Monoclinic PtCoIr2O6 from first principles

The starting structure is that of MnPt3O6 (Cmmm), with Mn replaced by Co, and the Pt on one of its sites replaced by Ir.

Method
VASP relaxed the atoms and the lattice in PBE+U, with PBE PAW potentials (O, Co, Ir, Pt), a 520 eV cutoff, Gaussian smearing of 0.05 eV, U = 3.32 eV on Co d and 7×4×2 k-points along the computed cell's own vectors. r2SCAN was run once at that geometry, with no U, from the same starting spins. The spins are collinear and spin–orbit coupling is left out, so no moment has an orbital part. An atom's moment is the part within a sphere round it, so the atoms' moments needn't add up to the cell's. In a test, such moments on V to Ni lay typically 0.2 to 0.4 μB from measured ordered moments. In a test, a search of spin orders like the one below ended with antiparallel spins for three in four known antiferromagnets, and with parallel ones for seven in eight ferromagnets.

Computing times, on virtual CPUs of a shared server
Method | k-points | Work | Runs | Total CPU time
PBE+U (VASP) | 7×4×2 | 1 cell of 20 atoms, relaxed | 16 | 18 h
r2SCAN (VASP) | 7×4×2 | 1 cell of 20 atoms, fixed geometry | 1 | 4.8 h
A total includes any relaxation, mostly from another method's geometry, and further runs for band edges, spin states, other properties or references, whose cells and meshes can differ.

In a metal, r2SCAN tends to overstate moments. The PBE+U formation energy is against the pure elements, each relaxed by the same method but with no U on Co. It includes the fitted corrections of Wang et al. (2021) that the Materials Project uses: −0.687 eV for each O and −1.638 eV for each Co. In a test on known compounds, such values lay typically 0.05 eV per atom from measured enthalpies, and over 0.18 in one case of ten. It doesn't show whether the crystal is stable against other compounds.

Structure
The crystal is monoclinic (P2/m). Its 20-atom cell in fractional coordinates:
a, b, c = 3.208, 6.189, 11.782 Å; α, β, γ = 79.62°, 90°, 90°
O 0 0.2039 0.4548
O 0 0.2961 0.0452
O 0 0.6293 0.3389
O 0 0.8707 0.1611
O 0.5 0.4712 0.1794
O 0.5 0.0288 0.3206
O 0 0.7039 0.9548
O 0 0.7961 0.5452
O 0 0.1293 0.8389
O 0 0.3707 0.6611
O 0.5 0.9712 0.6794
O 0.5 0.5288 0.8206
Co 0 0.25 0.25
Co 0 0.75 0.75
Ir 0.5 0.75 0.25
Ir 0.5 0.5 0
Ir 0.5 0.25 0.75
Ir 0.5 0 0.5
Pt 0 0 0
Pt 0 0.5 0.5

Spin moments in μB, in the same order of atoms:
PBE+U: −0.02 −0.02 0.01 0.01 −0.01 −0.01 0.02 0.02 −0.01 −0.01 0.01 0.01 −2.70 2.70 0.13 0.00 −0.13 0.00 0.00 0.00
r2SCAN: 0.04 0.04 0.04 0.04 0.02 0.02 −0.03 −0.03 −0.04 −0.04 −0.02 −0.02 2.64 −2.64 0.05 0.01 −0.04 0.01 0.07 0.07

Results
Property | Method and value
Net spin moment of the 20-atom cell | PBE+U gives 0.01 μB, r2SCAN gives 0.19 μB
Formation energy | PBE+U gives −1.083 eV/atom
Volume | PBE+U gives 11.51 Å³ per atom

In PBE+U the state given has antiparallel spins that cancel, and no gap or one of under 0.1 eV. Its spins started with sizes of 4 μB on Co. The cell was doubled to hold this order. The crystal was first relaxed from a start with parallel spins, and two other patterns of signs were then tried at that geometry. The lower lay 694 meV per atom of Co below the first state, so it was relaxed in its turn and is the one given. The first had parallel spins, with a net moment of 7.47 μB for this cell. An order that wasn't tried may lie lower. The relaxation kept the symmetry of the atoms and their starting spins. Any distortions of under 0.02 Å were then averaged out. The crystal started in the space group Cmmm and ended in P2/m. That change may belong to this one state at 0 K, and need not be seen in a sample.